Relaxed structures: Y3IrPdAgIn3

One point defect at a time was put into Y3IrPdAgIn3: In vacancy; Ir interstitial. The perfect cell has 27 atoms. Its lattice was held, and the atoms relaxed.

Y3IrPdAgIn3 (P3), relaxed in r2SCAN:
{"group": "P3", "cell": {"a": 7.76, "c": 3.804}, "sites": [["Ag", "1c", "2/3", "1/3", 0.0001], ["In", "3d", 0.4001, 0.339, 0.5], ["Ir", "1a", 0, 0, 0.4999], ["Pd", "1b", "1/3", "2/3", 0.4998], ["Y", "3d", 0.0675, 0.3159, 0.0001]]}

Y3IrPdAgIn3 (P3), relaxed in PBEsol:
{"group": "P3", "cell": {"a": 7.683, "c": 3.767}, "sites": [["Ag", "1c", "2/3", "1/3", 0.9999], ["In", "3d", 0.4002, 0.0618, 0.5], ["Ir", "1a", 0, 0, 0.5001], ["Pd", "1b", "1/3", "2/3", 0.5002], ["Y", "3d", 0.068, 0.7506, 0]]}

Y3IrPdAgIn3 (P3), relaxed in r2SCAN+D3(BJ):
{"group": "P3", "cell": {"a": 7.72, "c": 3.779}, "sites": [["Ag", "1c", "2/3", "1/3", 0.0001], ["In", "3d", 0.4003, 0.3386, 0.5], ["Ir", "1a", 0, 0, 0.5], ["Pd", "1b", "1/3", "2/3", 0.4999], ["Y", "3d", 0.0678, 0.3169, 0]]}

A neutral In vacancy in Y3IrPdAgIn3 (P3), 27-atom cell, relaxed in r2SCAN:
26
Lattice="7.7598 0 3.8038 -3.8799 6.7202 3.8038 -3.8799 -6.7202 3.8038" pbc="T T T"
Ir 0.03 0.024 1.971
In -1.892 2.208 1.991
Ag -0.977 -2.832 2.263
Y -3.286 -4.641 3.841
Y 1.602 -1.614 3.831
Y 5.636 -0.589 3.892
Y -2.154 -0.492 3.903
Y 0.713 2.07 3.859
Y -2.381 4.956 3.926
Ag -3.861 2.19 4.062
In -0.895 -6.257 5.516
In 1.993 -4.541 5.519
In -0.956 -2.877 5.505
Pd -3.859 -2.33 5.775
Pd 3.877 -2.277 5.772
Ir 0.087 -0.054 5.77
In 2.977 0.454 5.789
In 2.907 3.849 5.798
Pd 0.06 4.393 5.787
In -4.801 0.434 6.011
In -1.862 2.192 6.006
Ag 0.041 -4.548 7.532
Y -2.064 -0.673 7.649
Y 1.563 -1.722 7.66
Y 0.775 2.036 7.715
Ir 0.047 -0.118 9.591

A neutral In vacancy in Y3IrPdAgIn3 (P3), 27-atom cell, relaxed in PBEsol:
26
Lattice="7.6832 0 3.7665 -3.8416 6.6539 3.7665 -3.8416 -6.6539 3.7665" pbc="T T T"
Ir 0.03 0.016 1.953
In -1.869 2.186 1.972
Ag -0.956 -2.808 2.252
Y -3.256 -4.581 3.798
Y 1.594 -1.598 3.792
Y 0.705 2.058 3.823
Y 5.575 -0.591 3.859
Y -2.144 -0.49 3.862
Y -2.358 4.896 3.893
Ag -3.821 2.167 4.019
In -0.941 -2.852 5.433
In -0.888 -6.193 5.455
In 1.97 -4.501 5.459
Pd -3.819 -2.303 5.718
Pd 3.846 -2.258 5.716
Ir 0.08 -0.052 5.714
In 2.941 0.451 5.735
In 2.88 3.813 5.74
Pd 0.059 4.349 5.729
In -4.758 0.437 5.96
In -1.849 2.172 5.957
Ag 0.039 -4.503 7.458
Y 1.552 -1.708 7.585
Y -2.05 -0.677 7.57
Y 0.777 2.033 7.648
Ir 0.046 -0.115 9.497

A neutral In vacancy in Y3IrPdAgIn3 (P3), 27-atom cell, relaxed in r2SCAN+D3(BJ):
26
Lattice="7.7198 0 3.7787 -3.8599 6.6855 3.7787 -3.8599 -6.6855 3.7787" pbc="T T T"
Ir 0.028 0.021 1.958
In -1.887 2.196 1.978
Ag -0.965 -2.832 2.269
Y -3.275 -4.609 3.813
Y 1.603 -1.603 3.804
Y 0.708 2.065 3.834
Y 5.602 -0.589 3.866
Y -2.152 -0.489 3.879
Y -2.365 4.924 3.902
Ag -3.842 2.181 4.039
In -0.888 -6.216 5.467
In 1.974 -4.52 5.47
In -0.944 -2.868 5.454
Pd -3.84 -2.317 5.738
Pd 3.861 -2.266 5.732
Ir 0.087 -0.053 5.732
Pd 0.059 4.369 5.748
In 2.962 0.457 5.753
In 2.896 3.827 5.759
In -4.774 0.443 5.983
In -1.861 2.18 5.979
Ag 0.04 -4.525 7.478
Y 1.561 -1.716 7.61
Y -2.057 -0.677 7.595
Y 0.776 2.034 7.668
Ir 0.047 -0.117 9.528

A neutral Ir interstitial in Y3IrPdAgIn3 (P3), 27-atom cell, relaxed in r2SCAN:
28
Lattice="7.7598 0 3.8038 -3.8799 6.7202 3.8038 -3.8799 -6.7202 3.8038" pbc="T T T"
In -1.244 -2.546 1.774
Ir 0.006 0.034 1.846
In -1.832 2.272 2.001
Y 1.481 -1.569 3.704
Y 5.563 -0.218 3.713
Y 0.848 2.102 3.729
Y -3.186 -4.615 3.806
Y -2.486 4.937 3.84
Y -2.09 -0.353 3.896
Ag -3.745 2.175 4.148
Pd 0.024 4.611 5.048
In -0.945 -6.209 5.495
In 2.16 -4.364 5.485
In -0.99 -2.755 5.576
Pd -3.801 -2.306 5.72
Ir 0.124 -0.049 5.677
In 3.03 0.446 5.742
In -4.822 0.208 5.898
In -1.45 2.348 5.861
In 2.725 3.939 5.891
Pd 3.861 -2.168 6.384
Ag -3.839 2.352 7.305
Y -2.022 -0.457 7.538
Ag 0.022 -4.443 7.564
Ir 0.198 4.173 7.619
Y 1.432 -1.785 7.7
Y 1.001 1.711 7.707
Ir 0.018 -0.105 9.584

A neutral Ir interstitial in Y3IrPdAgIn3 (P3), 27-atom cell, relaxed in PBEsol:
28
Lattice="7.6832 0 3.7665 -3.8416 6.6539 3.7665 -3.8416 -6.6539 3.7665" pbc="T T T"
In -1.242 -2.525 1.763
Ir 0.002 0.036 1.826
In -1.811 2.261 1.981
Y 1.455 -1.565 3.658
Y 5.507 -0.207 3.678
Y 0.849 2.079 3.69
Y -3.143 -4.573 3.768
Y -2.467 4.881 3.806
Y -2.073 -0.34 3.859
Ag -3.711 2.153 4.108
Pd 0.031 4.564 4.975
In 2.145 -4.312 5.439
In -0.931 -6.156 5.453
In -0.984 -2.724 5.517
Ir 0.128 -0.047 5.615
Pd -3.761 -2.29 5.664
In 3 0.426 5.674
In -4.773 0.197 5.838
In -1.431 2.331 5.795
In 2.692 3.898 5.833
Pd 3.818 -2.147 6.346
Ag -3.796 2.321 7.236
Ag 0.023 -4.394 7.492
Y -1.998 -0.441 7.462
Ir 0.19 4.139 7.545
Y 1.405 -1.765 7.628
Y 1 1.693 7.631
Ir 0.017 -0.1 9.497

A neutral Ir interstitial in Y3IrPdAgIn3 (P3), 27-atom cell, relaxed in r2SCAN+D3(BJ):
28
Lattice="7.7198 0 3.7787 -3.8599 6.6855 3.7787 -3.8599 -6.6855 3.7787" pbc="T T T"
In -1.244 -2.531 1.765
Ir 0.005 0.035 1.833
In -1.828 2.261 1.99
Y 1.48 -1.56 3.677
Y 5.526 -0.216 3.688
Y 0.849 2.095 3.703
Y -3.171 -4.585 3.779
Y -2.479 4.9 3.82
Y -2.084 -0.348 3.874
Ag -3.728 2.159 4.132
Pd 0.023 4.595 5
In 2.144 -4.343 5.447
In -0.939 -6.172 5.453
In -0.983 -2.74 5.533
Ir 0.13 -0.049 5.637
Pd -3.781 -2.297 5.68
In 3.02 0.45 5.705
In -1.436 2.337 5.821
In -4.798 0.2 5.875
In 2.711 3.911 5.853
Pd 3.834 -2.15 6.344
Ag -3.816 2.345 7.249
Ag 0.023 -4.417 7.51
Y -2.007 -0.452 7.486
Ir 0.199 4.144 7.563
Y 1.423 -1.779 7.653
Y 1.003 1.695 7.663
Ir 0.016 -0.106 9.529
